Relaxed structures: Lu2O2Se

One point defect at a time was put into Lu2O2Se: Se vacancy; O interstitial; Lu interstitial. The perfect cell has 30 atoms. Its lattice was held, and the atoms relaxed.

A neutral Se vacancy in Lu2O2Se (P63/mmc), 30-atom cell, relaxed in r2SCAN:
{"group": "P-62m", "cell": {"a": 6.476, "c": 13.391}, "sites": [["Lu", "6i", 0, 0.33, 0.1445], ["Lu", "6i", 0, 0.6666, 0.3531], ["O", "6i", 0, 0.3333, 0.3121], ["O", "6i", 0, 0.6669, 0.1851], ["Se", "1b", 0, 0, 0.5], ["Se", "2c", "1/3", "2/3", 0], ["Se", "2d", "1/3", "2/3", 0.5]]}

A neutral Se vacancy in Lu2O2Se (P63/mmc), 30-atom cell, relaxed in PBEsol:
{"group": "P-62m", "cell": {"a": 6.433, "c": 13.302}, "sites": [["Lu", "6i", 0, 0.3304, 0.1442], ["Lu", "6i", 0, 0.6666, 0.3534], ["O", "6i", 0, 0.3334, 0.3124], ["O", "6i", 0, 0.6667, 0.1847], ["Se", "1b", 0, 0, 0.5], ["Se", "2c", "1/3", "2/3", 0], ["Se", "2d", "1/3", "2/3", 0.5]]}

A neutral Se vacancy in Lu2O2Se (P63/mmc), 30-atom cell, relaxed in r2SCAN+D3(BJ):
{"group": "P-62m", "cell": {"a": 6.453, "c": 13.339}, "sites": [["Lu", "6i", 0, 0.3299, 0.1441], ["Lu", "6i", 0, 0.6666, 0.3533], ["O", "6i", 0, 0.3333, 0.3121], ["O", "6i", 0, 0.6668, 0.1849], ["Se", "1b", 0, 0, 0.5], ["Se", "2c", "1/3", "2/3", 0], ["Se", "2d", "1/3", "2/3", 0.5]]}

A neutral O interstitial in Lu2O2Se (P63/mmc), 30-atom cell, relaxed in r2SCAN:
{"group": "Amm2", "cell": {"a": 13.391, "b": 11.217, "c": 6.476}, "sites": [["Lu", "4c", 0.1457, 0, 0.6622], ["Lu", "4c", 0.356, 0, 0.34], ["Lu", "8f", 0.1502, 0.1704, 0.174], ["Lu", "8f", 0.3554, 0.1652, 0.839], ["O", "2a", 0, 0, 0.8058], ["O", "4c", 0.1908, 0, 0.3365], ["O", "4c", 0.3162, 0, 0.6713], ["O", "8f", 0.1873, 0.1624, 0.8403], ["O", "8f", 0.3152, 0.1688, 0.1734], ["Se", "2a", 0, 0, 0.0803], ["Se", "2b", 0.5, 0, 0.0068], ["Se", "4d", 0, 0.1774, 0.4843], ["Se", "4e", 0.5, 0.1672, 0.5056]]}

A neutral O interstitial in Lu2O2Se (P63/mmc), 30-atom cell, relaxed in PBEsol:
{"group": "Amm2", "cell": {"a": 13.302, "b": 11.142, "c": 6.433}, "sites": [["Lu", "4c", 0.1434, 0, 0.3398], ["Lu", "4c", 0.3544, 0, 0.6618], ["Lu", "8f", 0.1441, 0.1652, 0.839], ["Lu", "8f", 0.3497, 0.1705, 0.174], ["O", "2b", 0.5, 0, 0.8057], ["O", "4c", 0.1832, 0, 0.6712], ["O", "4c", 0.3092, 0, 0.3358], ["O", "8f", 0.1841, 0.1687, 0.1733], ["O", "8f", 0.3128, 0.1625, 0.8404], ["Se", "2a", 0, 0, 0.0066], ["Se", "2b", 0.5, 0, 0.0841], ["Se", "4d", 0, 0.1672, 0.5056], ["Se", "4e", 0.5, 0.1775, 0.4843]]}

A neutral O interstitial in Lu2O2Se (P63/mmc), 30-atom cell, relaxed in r2SCAN+D3(BJ):
{"group": "Amm2", "cell": {"a": 13.339, "b": 11.177, "c": 6.453}, "sites": [["Lu", "4c", 0.1437, 0, 0.3398], ["Lu", "4c", 0.3543, 0, 0.6619], ["Lu", "8f", 0.1443, 0.1652, 0.839], ["Lu", "8f", 0.35, 0.1705, 0.174], ["O", "2b", 0.5, 0, 0.8061], ["O", "4c", 0.1836, 0, 0.6711], ["O", "4c", 0.3092, 0, 0.3361], ["O", "8f", 0.1846, 0.1688, 0.1734], ["O", "8f", 0.3128, 0.1623, 0.8404], ["Se", "2a", 0, 0, 0.0067], ["Se", "2b", 0.5, 0, 0.0812], ["Se", "4d", 0, 0.1672, 0.5056], ["Se", "4e", 0.5, 0.1773, 0.4847]]}

A neutral Lu interstitial in Lu2O2Se (P63/mmc), 30-atom cell, spin-polarized, relaxed in r2SCAN:
{"group": "P-31m", "cell": {"a": 6.476, "c": 13.391}, "sites": [["Lu", "1b", 0, 0, 0.5], ["Lu", "6k", 0, 0.33, 0.1027], ["Lu", "6k", 0, 0.3816, 0.3892], ["O", "6k", 0, 0.3029, 0.5669], ["O", "6k", 0, 0.334, 0.9372], ["Se", "2e", 0, 0, 0.2482], ["Se", "4h", "1/3", "2/3", 0.2451]]}

A neutral Lu interstitial in Lu2O2Se (P63/mmc), 30-atom cell, spin-polarized, relaxed in PBEsol:
{"group": "P-31m", "cell": {"a": 6.433, "c": 13.302}, "sites": [["Lu", "1b", 0, 0, 0.5], ["Lu", "6k", 0, 0.3303, 0.103], ["Lu", "6k", 0, 0.3799, 0.3882], ["O", "6k", 0, 0.3048, 0.5667], ["O", "6k", 0, 0.3339, 0.9367], ["Se", "2e", 0, 0, 0.2497], ["Se", "4h", "1/3", "2/3", 0.2448]]}

A neutral Lu interstitial in Lu2O2Se (P63/mmc), 30-atom cell, spin-polarized, relaxed in r2SCAN+D3(BJ):
{"group": "P-31m", "cell": {"a": 6.453, "c": 13.339}, "sites": [["Lu", "1b", 0, 0, 0.5], ["Lu", "6k", 0, 0.3301, 0.103], ["Lu", "6k", 0, 0.3812, 0.389], ["O", "6k", 0, 0.3032, 0.567], ["O", "6k", 0, 0.334, 0.937], ["Se", "2e", 0, 0, 0.2487], ["Se", "4h", "1/3", "2/3", 0.245]]}
